Relaxed structures: BiTaO2Se2

In BiTaO2Se2, every Ta atom was replaced by P, V or Sb. Each began in the structure of BiTaO2Se2, and the atoms and the lattice relaxed within its symmetry.

BiVO2Se2 (Cmmm), held on the lattice of BiTaO2Se2, spin-polarized, relaxed in PBE:
{"group": "Cmmm", "cell": {"a": 7.495, "b": 10.44, "c": 3.149}, "sites": [["Bi", "2a", 0, 0, 0], ["O", "4g", 0.1607, 0.5, 0], ["Se", "4j", 0, 0.2531, 0.5], ["V", "2c", 0, 0.5, 0.5]]}
